Relaxed structures: In8GaSn6

In In8GaSn6, one In atom in 16 (13-fold site) was replaced by Mg, Si or Cd. All runs used one cell of 30 atoms, in which the atoms and the lattice relaxed.

In8GaSn6 (R-3), relaxed in PBEsol:
{"group": "R-3", "cell": {"a": 8.395, "c": 19.14}, "sites": [["Ga", "3a", 0, 0, 0], ["In", "6c", 0, 0, 0.4218], ["In", "18f", 0.0583, 0.2486, 0.1394], ["Sn", "18f", 0.0489, 0.7781, 0.6995]]}

In8GaSn6 (R-3), relaxed in r2SCAN (doubtful: it relaxed to a cell whose proportions differ from the given one's by over 8%):
{"group": "R-3", "cell": {"a": 8.815, "c": 18.406}, "sites": [["Ga", "3a", 0, 0, 0], ["In", "6c", 0, 0, 0.4189], ["In", "18f", 0.0737, 0.2465, 0.1484], ["Sn", "18f", 0.0434, 0.5723, 0.362]]}

In8GaSn6 (R-3), relaxed in HSEsol:
{"group": "R-3", "cell": {"a": 8.458, "c": 18.887}, "sites": [["Ga", "3a", 0, 0, 0], ["In", "6c", 0, 0, 0.4211], ["In", "18f", 0.0589, 0.247, 0.1427], ["Sn", "18f", 0.0543, 0.6077, 0.3635]]}

In8GaSn6 (R-3), relaxed in HSE06:
{"group": "R-3", "cell": {"a": 8.615, "c": 19.04}, "sites": [["Ga", "3a", 0, 0, 0], ["In", "6c", 0, 0, 0.4207], ["In", "18f", 0.0589, 0.2464, 0.1431], ["Sn", "18f", 0.0508, 0.6062, 0.3622]]}

Mg substituting for In (13-fold site) in In8GaSn6 (R-3), 1 in 16, relaxed in PBEsol:
{"group": "R3", "cell": {"a": 8.341, "c": 38.393}, "sites": [["Ga", "3a", 0, 0, 0.5011], ["Ga", "3a", 0, 0, 0.9996], ["In", "3a", 0, 0, 0.2104], ["In", "3a", 0, 0, 0.2886], ["In", "3a", 0, 0, 0.7124], ["In", "9b", 0.0565, 0.8074, 0.9306], ["In", "9b", 0.0599, 0.8106, 0.4312], ["In", "9b", 0.1403, 0.4168, 0.2356], ["In", "9b", 0.1442, 0.4163, 0.7361], ["Mg", "3a", 0, 0, 0.7887], ["Sn", "9b", 0.0443, 0.2678, 0.1493], ["Sn", "9b", 0.0459, 0.2632, 0.6503], ["Sn", "9b", 0.1156, 0.7146, 0.0174], ["Sn", "9b", 0.1162, 0.7108, 0.5158]]}

Mg substituting for In (13-fold site) in In8GaSn6 (R-3), 1 in 16, relaxed in HSE06:
{"group": "R3", "cell": {"a": 8.622, "c": 37.754}, "sites": [["Ga", "3a", 0, 0, 0.0029], ["Ga", "3a", 0, 0, 0.4984], ["In", "3a", 0, 0, 0.2881], ["In", "3a", 0, 0, 0.709], ["In", "3a", 0, 0, 0.7888], ["In", "9b", 0.0557, 0.2466, 0.4288], ["In", "9b", 0.0631, 0.2467, 0.9281], ["In", "9b", 0.1421, 0.7232, 0.7388], ["In", "9b", 0.1499, 0.7301, 0.2379], ["Mg", "3a", 0, 0, 0.2103], ["Sn", "9b", 0.0482, 0.6024, 0.3179], ["Sn", "9b", 0.0522, 0.6061, 0.821], ["Sn", "9b", 0.112, 0.3873, 0.5147], ["Sn", "9b", 0.1148, 0.3875, 0.0136]]}

Si substituting for In (13-fold site) in In8GaSn6 (R-3), 1 in 16, relaxed in PBEsol:
{"group": "R3", "cell": {"a": 8.388, "c": 37.826}, "sites": [["Ga", "3a", 0, 0, 0.4995], ["Ga", "3a", 0, 0, 0.9964], ["In", "3a", 0, 0, 0.2118], ["In", "3a", 0, 0, 0.2901], ["In", "3a", 0, 0, 0.7193], ["In", "9b", 0.0574, 0.8074, 0.9296], ["In", "9b", 0.0709, 0.5913, 0.0969], ["In", "9b", 0.1389, 0.419, 0.2358], ["In", "9b", 0.1484, 0.4223, 0.7364], ["Si", "3a", 0, 0, 0.7939], ["Sn", "9b", 0.0458, 0.2547, 0.6517], ["Sn", "9b", 0.0602, 0.2679, 0.1495], ["Sn", "9b", 0.1146, 0.7229, 0.0164], ["Sn", "9b", 0.1241, 0.7132, 0.5135]]}

Si substituting for In (13-fold site) in In8GaSn6 (R-3), 1 in 16, relaxed in HSE06:
{"group": "R3", "cell": {"a": 8.703, "c": 36.99}, "sites": [["Ga", "3a", 0, 0, 0.5014], ["Ga", "3a", 0, 0, 0.9932], ["In", "3a", 0, 0, 0.207], ["In", "3a", 0, 0, 0.2874], ["In", "3a", 0, 0, 0.7291], ["In", "9b", 0.0602, 0.8135, 0.9262], ["In", "9b", 0.0718, 0.8264, 0.4236], ["In", "9b", 0.1402, 0.4188, 0.2407], ["In", "9b", 0.166, 0.423, 0.7386], ["Si", "3a", 0, 0, 0.8034], ["Sn", "9b", 0.0473, 0.4604, 0.8167], ["Sn", "9b", 0.0856, 0.246, 0.6563], ["Sn", "9b", 0.1261, 0.7401, 0.512], ["Sn", "9b", 0.1506, 0.7716, 0.012]]}

Cd substituting for In (13-fold site) in In8GaSn6 (R-3), 1 in 16, relaxed in PBEsol:
{"group": "R3", "cell": {"a": 8.339, "c": 38.488}, "sites": [["Cd", "3a", 0, 0, 0.2119], ["Ga", "3a", 0, 0, 0.0011], ["Ga", "3a", 0, 0, 0.4995], ["In", "3a", 0, 0, 0.2876], ["In", "3a", 0, 0, 0.7099], ["In", "3a", 0, 0, 0.7877], ["In", "9b", 0.0565, 0.249, 0.4313], ["In", "9b", 0.0569, 0.248, 0.9308], ["In", "9b", 0.1403, 0.7238, 0.7361], ["In", "9b", 0.1442, 0.73, 0.2352], ["Sn", "9b", 0.0438, 0.7844, 0.1509], ["Sn", "9b", 0.0452, 0.777, 0.6491], ["Sn", "9b", 0.1143, 0.404, 0.0169], ["Sn", "9b", 0.118, 0.4041, 0.5171]]}

Cd substituting for In (13-fold site) in In8GaSn6 (R-3), 1 in 16, relaxed in HSEsol:
{"group": "R3", "cell": {"a": 8.496, "c": 37.335}, "sites": [["Cd", "3a", 0, 0, 0.788], ["Ga", "3a", 0, 0, 0.5019], ["Ga", "3a", 0, 0, 0.9965], ["In", "3a", 0, 0, 0.2125], ["In", "3a", 0, 0, 0.2919], ["In", "3a", 0, 0, 0.7113], ["In", "9b", 0.0574, 0.809, 0.9275], ["In", "9b", 0.0658, 0.8178, 0.429], ["In", "9b", 0.1442, 0.4196, 0.2379], ["In", "9b", 0.1487, 0.4219, 0.7386], ["Sn", "9b", 0.0553, 0.4453, 0.3191], ["Sn", "9b", 0.0568, 0.4524, 0.8189], ["Sn", "9b", 0.109, 0.7277, 0.0158], ["Sn", "9b", 0.1196, 0.7275, 0.5127]]}

Cd substituting for In (13-fold site) in In8GaSn6 (R-3), 1 in 16, relaxed in HSE06:
{"group": "R3", "cell": {"a": 8.655, "c": 37.662}, "sites": [["Cd", "3a", 0, 0, 0.2115], ["Ga", "3a", 0, 0, 0.0033], ["Ga", "3a", 0, 0, 0.4983], ["In", "3a", 0, 0, 0.2888], ["In", "3a", 0, 0, 0.7084], ["In", "3a", 0, 0, 0.7883], ["In", "9b", 0.0581, 0.2464, 0.4286], ["In", "9b", 0.0599, 0.244, 0.928], ["In", "9b", 0.1431, 0.7241, 0.7391], ["In", "9b", 0.1512, 0.7317, 0.238], ["Sn", "9b", 0.046, 0.6041, 0.3182], ["Sn", "9b", 0.0552, 0.6046, 0.8209], ["Sn", "9b", 0.1109, 0.3852, 0.0137], ["Sn", "9b", 0.1163, 0.3861, 0.514]]}
